Relaxed structures: Y2Ge3N4O3

Films of Y2Ge3N4O3 with (100) faces were cut to different thicknesses. Each has the bulk's composition, and bare surfaces. Indices refer to the conventional cell of the ordered crystal (P-421m). The in-plane lattice was held at the bulk's, and all atoms relaxed.

Y2Ge3N4O3 (P-421m), relaxed in PBEsol:
{"group": "P-42_1m", "cell": {"a": 7.824, "c": 5.053}, "sites": [["Ge", "2a", 0, 0, 0], ["Ge", "4e", 0.1484, 0.6484, 0.9472], ["N", "8f", 0.0771, 0.8353, 0.7707], ["O", "2c", 0, 0.5, 0.7901], ["O", "4e", 0.1296, 0.6296, 0.2971], ["Y", "4e", 0.1676, 0.3324, 0.495]]}

Y2Ge3N4O3 (P-421m), relaxed in r2SCAN:
{"group": "P-42_1m", "cell": {"a": 7.844, "c": 5.071}, "sites": [["Ge", "2a", 0, 0, 0], ["Ge", "4e", 0.148, 0.648, 0.9467], ["N", "8f", 0.0772, 0.835, 0.7742], ["O", "2c", 0, 0.5, 0.794], ["O", "4e", 0.1299, 0.6299, 0.2939], ["Y", "4e", 0.1682, 0.3318, 0.495]]}

Y2Ge3N4O3 (P-421m), relaxed in r2SCAN+D3(BJ):
{"group": "P-42_1m", "cell": {"a": 7.82, "c": 5.053}, "sites": [["Ge", "2a", 0, 0, 0], ["Ge", "4e", 0.1482, 0.6482, 0.9468], ["N", "8f", 0.0767, 0.835, 0.7732], ["O", "2c", 0, 0.5, 0.7943], ["O", "4e", 0.1299, 0.6299, 0.2946], ["Y", "4e", 0.1681, 0.3319, 0.4957]]}

The (100) surface of Y2Ge3N4O3 (P-421m), 3.9 Å film, relaxed in HSE06:
12
Lattice="7.8363 0 0 0 5.0715 0 0 0 15.624" pbc="T T F"
Ge 6.963 4.902 6.247
O 7.143 1.635 6.665
N 2.375 0.387 6.931
Y 1.374 2.472 7.075
N 5.471 4.385 7.427
Ge 3.918 0.139 7.812
O 0 4.092 7.812
N 2.366 4.385 8.197
Y 6.462 2.472 8.549
N 5.461 0.387 8.693
O 0.693 1.635 8.959
Ge 0.873 4.902 9.377

The (100) surface of Y2Ge3N4O3 (P-421m), 3.9 Å film, relaxed in PBEsol:
12
Lattice="7.824 0 0 0 5.0534 0 0 0 15.624" pbc="T T F"
Ge 6.995 4.893 6.213
O 7.146 1.662 6.647
N 2.317 0.343 6.966
Y 1.388 2.476 7.094
N 5.466 4.353 7.363
Ge 3.912 0.142 7.812
O 0 4.082 7.812
N 2.358 4.353 8.261
Y 6.436 2.476 8.53
N 5.507 0.343 8.658
O 0.678 1.662 8.977
Ge 0.829 4.893 9.411

The (100) surface of Y2Ge3N4O3 (P-421m), 3.9 Å film, relaxed in r2SCAN:
12
Lattice="7.8441 0 0 0 5.0711 0 0 0 15.624" pbc="T T F"
Ge 6.982 4.91 6.237
O 7.148 1.642 6.663
N 2.369 0.368 6.919
Y 1.387 2.486 7.071
N 5.464 4.367 7.378
Ge 3.922 0.14 7.812
O 0 4.104 7.812
N 2.38 4.367 8.246
Y 6.457 2.486 8.553
N 5.475 0.368 8.705
O 0.696 1.642 8.961
Ge 0.862 4.91 9.387

The (100) surface of Y2Ge3N4O3 (P-421m), 3.9 Å film, relaxed in r2SCAN+D3(BJ):
12
Lattice="7.8202 0 0 0 5.0526 0 0 0 15.624" pbc="T T F"
Ge 6.965 4.895 6.233
O 7.124 1.643 6.662
N 2.354 0.352 6.919
Y 1.386 2.484 7.068
N 5.446 4.346 7.366
Ge 3.91 0.141 7.812
O 0 4.093 7.812
N 2.375 4.346 8.258
Y 6.434 2.484 8.556
N 5.466 0.352 8.705
O 0.696 1.643 8.962
Ge 0.856 4.895 9.391

The (100) surface of Y2Ge3N4O3 (P-421m), 7.8 Å film, relaxed in HSE06:
24
Lattice="7.8363 0 0 0 5.0715 0 0 0 19.5361" pbc="T T F"
N 2.83 0.725 6.443
O 7.154 1.628 6.83
Y 1.688 2.353 6.939
Ge 6.622 0.029 6.986
O 0.147 4.12 7.54
N 5.307 4.15 7.528
Ge 3.726 0.032 7.786
N 2.641 3.831 8.639
O 1.109 1.429 8.953
Ge 1.133 4.735 9.012
Y 6.52 2.651 9.074
N 4.224 1.202 9.189
N 0.306 3.869 10.347
Ge 5.051 0.336 10.525
Y 2.602 2.421 10.462
O 5.027 3.643 10.583
N 6.559 1.24 10.897
Ge 7.644 5.04 11.75
N 1.388 0.922 12.008
O 4.065 0.951 11.996
Y 5.606 2.719 12.597
Ge 2.704 5.042 12.55
O 3.235 3.444 12.706
N 6.748 4.346 13.093

The (100) surface of Y2Ge3N4O3 (P-421m), 7.8 Å film, relaxed in PBEsol:
24
Lattice="7.824 0 0 0 5.0534 0 0 0 19.5361" pbc="T T F"
N 2.755 0.682 6.425
O 7.165 1.644 6.86
Ge 6.607 0.033 6.992
Y 1.683 2.36 6.967
N 5.285 4.097 7.499
O 0.139 4.086 7.589
Ge 3.709 0.029 7.756
N 2.653 3.813 8.665
O 1.115 1.454 8.98
N 4.241 1.224 9.139
Y 6.538 2.635 9.055
Ge 1.142 4.728 9.057
N 0.329 3.829 10.397
Ge 5.054 0.325 10.479
Y 2.626 2.418 10.481
O 5.027 3.6 10.556
N 6.565 1.241 10.871
Ge 7.621 5.025 11.78
O 4.051 0.967 11.947
N 1.373 0.956 12.037
Ge 2.695 5.021 12.544
Y 5.595 2.693 12.569
O 3.253 3.409 12.676
N 6.667 4.371 13.111

The (100) surface of Y2Ge3N4O3 (P-421m), 7.8 Å film, relaxed in r2SCAN:
24
Lattice="7.8441 0 0 0 5.0711 0 0 0 19.5361" pbc="T T F"
N 2.811 0.707 6.427
O 7.169 1.628 6.835
Y 1.693 2.366 6.93
Ge 6.625 0.022 6.971
N 5.305 4.136 7.514
O 0.142 4.114 7.561
Ge 3.726 0.033 7.77
N 2.647 3.838 8.645
O 1.108 1.439 8.959
Ge 1.135 4.741 9.028
Y 6.543 2.638 9.064
N 4.24 1.209 9.168
N 0.318 3.862 10.368
Ge 5.057 0.33 10.508
Y 2.621 2.433 10.472
O 5.03 3.632 10.577
N 6.569 1.233 10.892
Ge 7.648 5.038 11.766
N 1.383 0.935 12.022
O 4.064 0.957 11.975
Y 5.615 2.705 12.606
Ge 2.703 5.049 12.565
O 3.247 3.443 12.701
N 6.733 4.364 13.109

The (100) surface of Y2Ge3N4O3 (P-421m), 7.8 Å film, relaxed in r2SCAN+D3(BJ):
24
Lattice="7.8202 0 0 0 5.0526 0 0 0 19.5361" pbc="T T F"
N 2.786 0.693 6.422
O 7.15 1.623 6.837
Y 1.693 2.368 6.934
Ge 6.603 0.018 6.968
N 5.281 4.105 7.493
O 0.135 4.096 7.584
Ge 3.714 0.032 7.762
N 2.644 3.827 8.654
O 1.104 1.441 8.964
Ge 1.132 4.726 9.042
N 4.242 1.211 9.148
Y 6.525 2.624 9.058
N 0.332 3.842 10.388
Ge 5.043 0.326 10.494
Y 2.615 2.429 10.478
O 5.014 3.612 10.572
N 6.554 1.225 10.882
Ge 7.624 5.021 11.774
N 1.371 0.948 12.043
O 4.045 0.957 11.952
Y 5.603 2.685 12.602
Ge 2.693 5.034 12.568
O 3.24 3.43 12.699
N 6.696 4.36 13.114

The (100) surface of Y2Ge3N4O3 (P-421m), 11.7 Å film, relaxed in HSE06:
36
Lattice="7.8363 0 0 0 5.0715 0 0 0 23.4481" pbc="T T F"
N 4.946 4.444 6.361
N 2.034 0.463 6.987
Y 1.301 2.449 7.035
O 7.055 1.718 7.165
Ge 6.164 0.228 7.291
Ge 3.625 4.841 7.523
O 7.534 4.197 7.861
N 2.663 3.652 8.607
Ge 1.201 4.884 8.74
N 4.912 0.727 8.779
O 0.958 1.547 9.229
Y 6.738 2.559 9.356
N 0.562 4.034 10.352
Ge 5.112 0.227 10.511
Y 2.384 2.628 10.627
O 5.046 3.551 10.737
N 6.505 1.153 11.174
Ge 0 0.028 11.724
O 3.918 0.946 11.724
N 1.332 1.153 12.274
O 2.79 3.551 12.711
Y 5.453 2.628 12.821
Ge 2.724 0.227 12.937
N 7.275 4.034 13.096
Y 1.098 2.559 14.092
O 6.879 1.547 14.219
N 2.925 0.727 14.669
Ge 6.635 4.884 14.709
N 5.173 3.652 14.841
O 0.302 4.197 15.587
Ge 4.212 4.841 15.925
Ge 1.672 0.228 16.157
O 0.782 1.718 16.283
Y 6.535 2.449 16.413
N 5.802 0.463 16.462
N 2.89 4.444 17.087

The (100) surface of Y2Ge3N4O3 (P-421m), 11.7 Å film, relaxed in PBEsol:
36
Lattice="7.824 0 0 0 5.0534 0 0 0 23.4481" pbc="T T F"
N 4.953 4.41 6.335
N 2.03 0.447 6.973
Y 1.327 2.455 7.051
O 7.07 1.722 7.153
Ge 6.18 0.219 7.271
Ge 3.638 4.825 7.519
O 7.547 4.152 7.846
N 2.693 3.626 8.621
Ge 1.218 4.867 8.748
N 4.917 0.752 8.762
O 0.966 1.565 9.231
Y 6.725 2.547 9.34
N 0.565 4.011 10.354
Ge 5.107 0.227 10.499
Y 2.405 2.62 10.638
O 5.02 3.521 10.727
N 6.498 1.169 11.172
Ge 0 0.031 11.724
O 3.912 0.965 11.724
N 1.326 1.169 12.276
O 2.804 3.521 12.721
Y 5.419 2.62 12.81
Ge 2.717 0.227 12.949
N 7.259 4.011 13.095
Y 1.099 2.547 14.108
O 6.858 1.565 14.217
N 2.907 0.752 14.686
Ge 6.606 4.867 14.7
N 5.131 3.626 14.827
O 0.277 4.152 15.602
Ge 4.186 4.825 15.93
Ge 1.644 0.219 16.178
O 0.755 1.722 16.295
Y 6.497 2.455 16.397
N 5.794 0.447 16.475
N 2.871 4.41 17.113

The (100) surface of Y2Ge3N4O3 (P-421m), 11.7 Å film, relaxed in r2SCAN:
36
Lattice="7.8441 0 0 0 5.0711 0 0 0 23.4481" pbc="T T F"
N 4.962 4.418 6.359
N 2.044 0.461 6.962
Y 1.314 2.457 7.017
O 7.063 1.719 7.148
Ge 6.181 0.222 7.28
Ge 3.636 4.844 7.514
O 7.555 4.194 7.851
N 2.679 3.653 8.603
Ge 1.211 4.883 8.744
N 4.92 0.744 8.771
O 0.968 1.551 9.217
Y 6.736 2.561 9.341
N 0.569 4.031 10.355
Ge 5.117 0.228 10.506
Y 2.409 2.627 10.624
O 5.03 3.547 10.728
N 6.513 1.155 11.17
Ge 0 0.028 11.724
O 3.922 0.951 11.724
N 1.331 1.155 12.278
O 2.814 3.547 12.72
Y 5.435 2.627 12.824
Ge 2.727 0.228 12.943
N 7.275 4.031 13.093
Y 1.108 2.561 14.107
O 6.876 1.551 14.231
N 2.925 0.744 14.677
Ge 6.633 4.883 14.705
N 5.165 3.653 14.845
O 0.289 4.194 15.597
Ge 4.208 4.844 15.934
Ge 1.664 0.222 16.168
O 0.781 1.719 16.3
Y 6.53 2.457 16.431
N 5.8 0.461 16.486
N 2.882 4.418 17.089

The (100) surface of Y2Ge3N4O3 (P-421m), 11.7 Å film, relaxed in r2SCAN+D3(BJ):
36
Lattice="7.8202 0 0 0 5.0526 0 0 0 23.4481" pbc="T T F"
N 4.957 4.385 6.373
N 2.042 0.454 6.963
Y 1.322 2.455 7.021
O 7.05 1.717 7.144
Ge 6.173 0.22 7.281
Ge 3.633 4.827 7.521
O 7.54 4.175 7.861
N 2.682 3.642 8.616
N 4.908 0.749 8.771
Ge 1.215 4.866 8.754
O 0.969 1.548 9.221
Y 6.716 2.553 9.342
N 0.57 4.015 10.361
Ge 5.1 0.228 10.502
Y 2.409 2.617 10.631
O 5.007 3.531 10.723
N 6.493 1.154 11.168
Ge 0 0.029 11.724
O 3.91 0.947 11.724
N 1.327 1.154 12.28
O 2.813 3.531 12.725
Y 5.411 2.617 12.817
Ge 2.72 0.228 12.946
N 7.25 4.015 13.088
Y 1.104 2.553 14.106
O 6.851 1.548 14.227
N 2.912 0.749 14.677
Ge 6.605 4.866 14.694
N 5.138 3.642 14.832
O 0.28 4.175 15.587
Ge 4.188 4.827 15.927
Ge 1.648 0.22 16.167
O 0.77 1.717 16.304
Y 6.498 2.455 16.427
N 5.778 0.454 16.485
N 2.863 4.385 17.076
